Crystal record: NaH4GaO4 (P2/m)

This crystal was derived from LiH4AlO4 (P2/m; itself made from H2CdO2 by substitution) by replacing Al by Ga, then replacing Li by Na.

Method
We optimised the atoms and lattice with plane-wave PBE+D3(BJ) in Quantum ESPRESSO, keeping the symmetry.

Computing times, on virtual CPUs of a shared server
Method | k-points | One run
PBE+D3(BJ) (Quantum ESPRESSO) | 7×9×6 | 2.3 min on 6 CPUs
One run is the wall time to compute the 10-atom cell from scratch, at fixed geometry with those k-points, plus any analysis of its bands, orbitals and charges, which differs between methods.

A machine-learned potential finds that this structure, once disturbed, distorts and gains at least 30 meV per atom.

Properties
Band gap (eV): PBE+D3(BJ) gives 3.09
Formation energy (eV/atom): PBE+D3(BJ) gives −1.338
Volume per atom (Å³): PBE+D3(BJ) gives 8.91

In PBE+D3(BJ) the gap is direct; the valence edge is mainly O p.

Structure
Monoclinic, P2/m (No. 10), with a = 4.641 Å, b = 3.218 Å, c = 5.969 Å, β = 91.4°
H 2m (0.569, 0, 0.250), 2n (0.437, 1/2, 0.140)
Na 1f (0, 1/2, 1/2)
O 2m (0.221, 0, 0.731), 2n (0.225, 1/2, 0.145)
Ga 1a (0, 0, 0)

Na has 6 O at 2.34 to 2.39 Å; Ga has 6 O at 1.93 to 2.09 Å.